Tetragonal CsMg2V3O10 from first principles

The starting structure is that of CsCa2Ta3O10 (P4/mmm), with Ta replaced by V, and Ca replaced by Mg.

Method
VASP relaxed the atoms and the lattice in PBE+U, with PBE PAW potentials (O, Mg, V_pv, Cs_sv), a 520 eV cutoff, Gaussian smearing of 0.05 eV, U = 3.25 eV on V d and 6×6×2 k-points along the computed cell's own vectors. r2SCAN was run once at that geometry, with no U, from the same starting spins. The spins are collinear and spin–orbit coupling is left out, so no moment has an orbital part. An atom's moment is the part within a sphere round it, so the atoms' moments needn't add up to the cell's.

Computing times, on virtual CPUs of a shared Intel Xeon server
Method | k-points | Work | Runs | Total CPU time
PBE+U (VASP) | 6×6×2 | 1 cell of 16 atoms, relaxed | 6 | 75 min
r2SCAN (VASP) | 6×6×2 | 1 cell of 16 atoms, fixed geometry | 1 | 31 min
A total includes any relaxation, mostly from another method's geometry, and further runs for band edges, spin states, other properties or references, whose cells and meshes can differ.

A machine-learned potential finds that the relaxed structure, once disturbed, distorts and gains about 127 meV per atom or more. In a metal, r2SCAN tends to overstate moments. The PBE+U formation energy is against the pure elements, each relaxed by the same method but with no U on V. It includes the fitted corrections of Wang et al. (2021) that the Materials Project uses: −0.687 eV for each O and −1.700 eV for each V. In a test on known compounds, such values lay typically 0.05 eV per atom from measured enthalpies, and over 0.18 in one case of ten. It doesn't show whether the crystal is stable against other compounds.

Structure
The crystal is tetragonal, P4/mmm (No. 123), with a = 3.743 Å, c = 14.648 Å. These and the sites are of the conventional cell, and the computed one has 16 atoms.

Element | Site | Position | Spin moment in PBE+U (μB) | Spin moment in r2SCAN (μB)
O | 2g | 0, 0, 0.3854 | 0.00 | 0.00
O | 4i | 0, 1/2, 0.2458 | 0.00 | 0.00
O | 2f | 0, 1/2, 0 | 0.00 | 0.01
O | 2g | 0, 0, 0.1267 | 0.00 | 0.01
Mg | 2h | 1/2, 1/2, 0.1599 | 0.00 | 0.00
V | 1a | 0, 0, 0 | 0.00 | −0.01
V | 2g | 0, 0, 0.2708 | 0.00 | 0.00
Cs | 1d | 1/2, 1/2, 1/2 | 0.00 | 0.00

Results
Property | Method and value
Net spin moment of the 16-atom cell | PBE+U gives 0.00 μB, r2SCAN gives 0.04 μB
Formation energy | PBE+U gives −2.334 eV/atom
Volume | PBE+U gives 12.83 Å³ per atom

In PBE+U the state given has no atom with a moment of 0.1 μB or more, and no gap or one of under 0.1 eV. Its spins started with sizes of 3 μB on V. The crystal was first relaxed from a start with parallel spins, and two other patterns of signs were then tried at that geometry. Both ended with much the same moments as the first. An order that wasn't tried may lie lower. The relaxation kept the symmetry of the atoms and their starting spins. Any distortions of under 0.02 Å were then averaged out.